Relaxed structures: LaYAsSb

In LaYAsSb, every La atom was replaced by Sc or Lu. Each began in the structure of LaYAsSb, and the atoms and the lattice relaxed within its symmetry.

LaYAsSb (R3m), relaxed in optB88-vdW (VASP):
{"group": "R3m", "cell": {"a": 4.363, "c": 21.526}, "sites": [["As", "3a", 0, 0, 0.7485], ["La", "3a", 0, 0, 0.9999], ["Sb", "3a", 0, 0, 0.2397], ["Y", "3a", 0, 0, 0.4893]]}

LaYAsSb (R3m), relaxed in r2SCAN+D3(BJ) (our DFT code):
{"group": "R3m", "cell": {"a": 4.35, "c": 21.443}, "sites": [["As", "3a", 0, 0, 0.7484], ["La", "3a", 0, 0, 0.9998], ["Sb", "3a", 0, 0, 0.2397], ["Y", "3a", 0, 0, 0.4895]]}

LaYAsSb (R3m), relaxed in OFR2 (VASP):
{"group": "R3m", "cell": {"a": 4.324, "c": 21.317}, "sites": [["As", "3a", 0, 0, 0.7482], ["La", "3a", 0, 0, 0.9999], ["Sb", "3a", 0, 0, 0.2399], ["Y", "3a", 0, 0, 0.4894]]}

ScYAsSb (R3m), relaxed in PBEsol (our DFT code):
{"group": "R3m", "cell": {"a": 4.062, "c": 20.162}, "sites": [["As", "3a", 0, 0, 0.7394], ["Sb", "3a", 0, 0, 0.2496], ["Sc", "3a", 0, 0, 0.0006], ["Y", "3a", 0, 0, 0.4877]]}

ScYAsSb (R3m), relaxed in optB88-vdW (VASP):
{"group": "R3m", "cell": {"a": 4.115, "c": 20.406}, "sites": [["As", "3a", 0, 0, 0.7396], ["Sb", "3a", 0, 0, 0.2496], ["Sc", "3a", 0, 0, 0.0004], ["Y", "3a", 0, 0, 0.4878]]}

ScYAsSb (R3m), relaxed in r2SCAN+D3(BJ) (our DFT code):
{"group": "R3m", "cell": {"a": 4.094, "c": 20.298}, "sites": [["As", "3a", 0, 0, 0.2603], ["Sb", "3a", 0, 0, 0.7504], ["Sc", "3a", 0, 0, 0.9997], ["Y", "3a", 0, 0, 0.5121]]}

ScYAsSb (R3m), relaxed in OFR2 (VASP):
{"group": "R3m", "cell": {"a": 4.081, "c": 20.236}, "sites": [["As", "3a", 0, 0, 0.7397], ["Sb", "3a", 0, 0, 0.2495], ["Sc", "3a", 0, 0, 0.0003], ["Y", "3a", 0, 0, 0.4879]]}

ScYAsSb (R3m), relaxed in HISS (our DFT code):
{"group": "R3m", "cell": {"a": 4.115, "c": 20.341}, "sites": [["As", "3a", 0, 0, 0.7397], ["Sb", "3a", 0, 0, 0.2496], ["Sc", "3a", 0, 0, 0.9998], ["Y", "3a", 0, 0, 0.4882]]}

ScYAsSb (R3m), relaxed in HSE06 (our DFT code):
{"group": "R3m", "cell": {"a": 4.111, "c": 20.357}, "sites": [["As", "3a", 0, 0, 0.7396], ["Sb", "3a", 0, 0, 0.2496], ["Sc", "3a", 0, 0, 0.0001], ["Y", "3a", 0, 0, 0.4881]]}

LuYAsSb (R3m), relaxed in PBEsol (our DFT code):
{"group": "R3m", "cell": {"a": 4.13, "c": 20.494}, "sites": [["As", "3a", 0, 0, 0.7423], ["Lu", "3a", 0, 0, 0.0004], ["Sb", "3a", 0, 0, 0.2464], ["Y", "3a", 0, 0, 0.4883]]}

LuYAsSb (R3m), relaxed in optB88-vdW (VASP):
{"group": "R3m", "cell": {"a": 4.186, "c": 20.751}, "sites": [["As", "3a", 0, 0, 0.7424], ["Lu", "3a", 0, 0, 0.0002], ["Sb", "3a", 0, 0, 0.2462], ["Y", "3a", 0, 0, 0.4885]]}

LuYAsSb (R3m), relaxed in r2SCAN+D3(BJ) (our DFT code):
{"group": "R3m", "cell": {"a": 4.163, "c": 20.635}, "sites": [["As", "3a", 0, 0, 0.7422], ["Lu", "3a", 0, 0, 0.0001], ["Sb", "3a", 0, 0, 0.2464], ["Y", "3a", 0, 0, 0.4886]]}

LuYAsSb (R3m), relaxed in OFR2 (VASP):
{"group": "R3m", "cell": {"a": 4.146, "c": 20.564}, "sites": [["As", "3a", 0, 0, 0.7423], ["Lu", "3a", 0, 0, 0.0002], ["Sb", "3a", 0, 0, 0.2464], ["Y", "3a", 0, 0, 0.4885]]}

LuYAsSb (R3m), relaxed in HSE06 (our DFT code):
{"group": "R3m", "cell": {"a": 4.193, "c": 20.738}, "sites": [["As", "3a", 0, 0, 0.7428], ["Lu", "3a", 0, 0, 0.9999], ["Sb", "3a", 0, 0, 0.2459], ["Y", "3a", 0, 0, 0.4888]]}

LuYAsSb (R3m), held on the lattice of LaYAsSb, relaxed in r2SCAN (our DFT code):
{"group": "R3m", "cell": {"a": 4.374, "c": 21.556}, "sites": [["As", "3a", 0, 0, 0.7424], ["Lu", "3a", 0, 0, 0.9996], ["Sb", "3a", 0, 0, 0.2464], ["Y", "3a", 0, 0, 0.489]]}

LuYAsSb (R3m), held on the lattice of LaYAsSb, relaxed in PBEsol (our DFT code):
{"group": "R3m", "cell": {"a": 4.305, "c": 21.264}, "sites": [["As", "3a", 0, 0, 0.7424], ["Lu", "3a", 0, 0, 0.0001], ["Sb", "3a", 0, 0, 0.2464], ["Y", "3a", 0, 0, 0.4885]]}

LuYAsSb (R3m), held on the lattice of LaYAsSb, relaxed in optB88-vdW (VASP):
{"group": "R3m", "cell": {"a": 4.363, "c": 21.524}, "sites": [["As", "3a", 0, 0, 0.2574], ["Lu", "3a", 0, 0, 0.0001], ["Sb", "3a", 0, 0, 0.7538], ["Y", "3a", 0, 0, 0.5113]]}

LuYAsSb (R3m), held on the lattice of LaYAsSb, relaxed in r2SCAN+D3(BJ) (our DFT code):
{"group": "R3m", "cell": {"a": 4.35, "c": 21.447}, "sites": [["As", "3a", 0, 0, 0.2576], ["Lu", "3a", 0, 0, 0.0003], ["Sb", "3a", 0, 0, 0.7536], ["Y", "3a", 0, 0, 0.5111]]}

LuYAsSb (R3m), held on the lattice of LaYAsSb, relaxed in OFR2 (VASP):
{"group": "R3m", "cell": {"a": 4.324, "c": 21.317}, "sites": [["As", "3a", 0, 0, 0.7424], ["Lu", "3a", 0, 0, 0.9998], ["Sb", "3a", 0, 0, 0.2464], ["Y", "3a", 0, 0, 0.4888]]}

LuYAsSb (R3m), held on the lattice of LaYAsSb, relaxed in HISS (our DFT code):
{"group": "R3m", "cell": {"a": 4.367, "c": 21.487}, "sites": [["As", "3a", 0, 0, 0.2571], ["Lu", "3a", 0, 0, 0.0007], ["Sb", "3a", 0, 0, 0.754], ["Y", "3a", 0, 0, 0.5108]]}

LuYAsSb (R3m), held on the lattice of LaYAsSb, relaxed in HSE06 (our DFT code):
{"group": "R3m", "cell": {"a": 4.363, "c": 21.473}, "sites": [["As", "3a", 0, 0, 0.7429], ["Lu", "3a", 0, 0, 0.9995], ["Sb", "3a", 0, 0, 0.2459], ["Y", "3a", 0, 0, 0.4891]]}
